Relaxed structures: Pb3Sn2S5

One point defect at a time was put into Pb3Sn2S5: Pb vacancy (site 2 of 2); H interstitial. The perfect cell has 30 atoms. Its lattice was held, and the atoms relaxed.

Pb3Sn2S5 (Immm), relaxed in r2SCAN:
{"group": "Immm", "cell": {"a": 4.178, "b": 5.917, "c": 20.912}, "sites": [["Pb", "2a", 0, 0, 0], ["Pb", "4i", 0, 0, 0.3984], ["S", "2d", 0, 0.5, 0], ["S", "4j", 0, 0.5, 0.2035], ["S", "4j", 0, 0.5, 0.3974], ["Sn", "4i", 0, 0, 0.2006]]}

Pb3Sn2S5 (Immm), relaxed in PBEsol:
{"group": "Immm", "cell": {"a": 4.125, "b": 5.843, "c": 20.648}, "sites": [["Pb", "2a", 0, 0, 0], ["Pb", "4i", 0, 0, 0.3984], ["S", "2d", 0, 0.5, 0], ["S", "4j", 0, 0.5, 0.2036], ["S", "4j", 0, 0.5, 0.3973], ["Sn", "4i", 0, 0, 0.2004]]}

A neutral Pb vacancy (site 2 of 2) in Pb3Sn2S5 (Immm), 30-atom cell, relaxed in r2SCAN:
29
Lattice="4.1777 5.917 0 8.3554 -5.917 0 -2.0889 -2.9585 -10.4561" pbc="T T T"
Pb 6.265 -3.047 -10.403
Pb 2.091 -2.87 -10.403
Pb 2.089 2.958 -10.295
Pb 4.296 -5.998 -8.33
S 4.178 -2.958 -8.294
Pb 4.059 0.081 -8.33
S -0.279 -2.967 -8.111
S 8.634 -2.95 -8.111
S 6.267 0 -6.391
Sn 2.164 -3.121 -6.292
Sn 6.192 -2.796 -6.292
Sn 2.089 2.958 -6.271
S 6.189 -6.219 -6.129
S 2.167 0.302 -6.129
S 4.178 -2.958 -4.465
S 8.532 -2.965 -4.429
S 4.001 2.965 -4.429
Sn 8.523 -0.087 -4.207
Sn 0 0 -4.221
Sn 4.01 0.087 -4.207
S 2.122 -0.008 -2.235
S 10.411 0.008 -2.235
Pb 6.239 -2.923 -2.05
Pb 6.294 2.923 -2.05
Pb 2.089 2.958 -2.04
S 6.267 0 -1.752
S 4.178 -2.958 -0.123
S 8.272 -2.977 -0.144
S 4.262 2.977 -0.144

A neutral Pb vacancy (site 2 of 2) in Pb3Sn2S5 (Immm), 30-atom cell, relaxed in PBEsol:
29
Lattice="4.1254 5.8427 0 8.2507 -5.8427 0 -2.0627 -2.9213 -10.324" pbc="T T T"
Pb 6.206 -2.973 -10.288
Pb 2.045 -2.87 -10.288
S 6.188 0 -10.299
Pb 2.063 2.921 -10.252
Pb 4.184 -5.888 -8.253
Pb 4.067 0.045 -8.253
S 4.125 -2.921 -8.185
S -0.046 -2.941 -8.148
S 8.297 -2.902 -8.148
Sn 2.063 2.921 -6.256
Sn 6.215 -2.95 -6.225
Sn 2.035 -2.892 -6.225
S 6.188 0 -6.14
S 6.144 -5.856 -6.022
S 2.107 0.013 -6.022
S 4.125 -2.921 -4.336
S 8.243 -2.93 -4.246
Sn 0 0 -4.167
Sn 4.082 -0.009 -4.17
Sn 8.294 0.009 -4.17
S 4.133 2.93 -4.246
Pb 6.191 -2.9 -2.059
S 2.066 0.002 -2.141
S 10.31 -0.002 -2.141
Pb 6.185 2.9 -2.059
S 6.188 0 -1.998
Pb 2.063 2.921 -2.024
S 8.194 -2.935 -0.1
S 4.182 2.935 -0.1

A neutral H interstitial in Pb3Sn2S5 (Immm), 30-atom cell, relaxed in r2SCAN:
31
Lattice="4.1777 5.917 0 8.3554 -5.917 0 -2.0889 -2.9585 -10.4561" pbc="T T T"
Pb 2.121 -2.979 -10.417
Pb 6.24 -2.964 -10.364
Pb 10.439 -2.952 -10.425
S 6.224 -5.838 -10.319
S 0.011 -2.973 -8.562
S 8.344 -2.99 -8.47
S 4.079 -2.981 -8.278
Pb 4.158 0.096 -8.307
Pb 4.2 -5.876 -8.24
Pb 8.373 -5.85 -8.209
Sn 6.266 -2.999 -6.253
S 2.163 0.346 -6.277
S 6.207 0.344 -6.291
S 6.257 -5.57 -6.237
Sn 2.182 -2.989 -6.179
Sn 2.228 2.931 -6.152
S 8.41 -2.947 -4.512
S 4.165 -3.188 -4.301
Sn 4.215 -0.03 -4.19
Sn 8.311 -0.021 -4.186
S 4.1 2.637 -4.168
Sn 8.35 -5.633 -3.755
S 6.292 -0.139 -2.366
S 2.32 -0.202 -2.264
H 8.301 -4.565 -2.21
S 10.101 -0.196 -2.236
Pb 6.298 2.901 -2.057
Pb 10.366 -3.055 -2.023
Pb 6.367 -3.037 -2
S 4.25 -2.938 -0.079
S 4.124 3.006 -0.063

A neutral H interstitial in Pb3Sn2S5 (Immm), 30-atom cell, relaxed in PBEsol:
31
Lattice="4.1254 5.8427 0 8.2507 -5.8427 0 -2.0627 -2.9213 -10.324" pbc="T T T"
Pb 2.102 -2.979 -10.303
Pb 6.158 -2.946 -10.266
S 6.188 -5.812 -10.17
S 0.004 -2.916 -8.334
S 8.301 -2.926 -8.294
Pb 4.125 -5.837 -8.162
S 4.077 -2.918 -8.211
Pb 4.094 0.034 -8.216
Pb 0.027 0.027 -8.137
Sn 6.157 -2.934 -6.204
Sn 2.111 2.925 -6.179
S 6.198 -5.645 -6.085
Sn 2.039 -2.93 -6.116
S 2.098 0.199 -6.081
S 6.146 0.175 -6.137
S 8.257 -2.706 -4.436
S 4.149 -2.907 -4.25
Sn 8.233 0.012 -4.154
S 4.098 2.849 -4.152
Sn 4.147 -0.018 -4.126
Sn 8.234 -5.694 -3.826
H 8.225 -4.389 -2.306
S 2.228 -0.183 -2.16
S 10.101 -0.181 -2.175
S 6.224 -0.115 -2.201
Pb 10.19 -3.061 -2.062
Pb 6.201 2.832 -2.058
Pb 6.321 -3.043 -2.05
S 4.177 -2.944 -0.006
Pb 0.002 -0.013 -0.04
S 4.089 2.922 -0.03
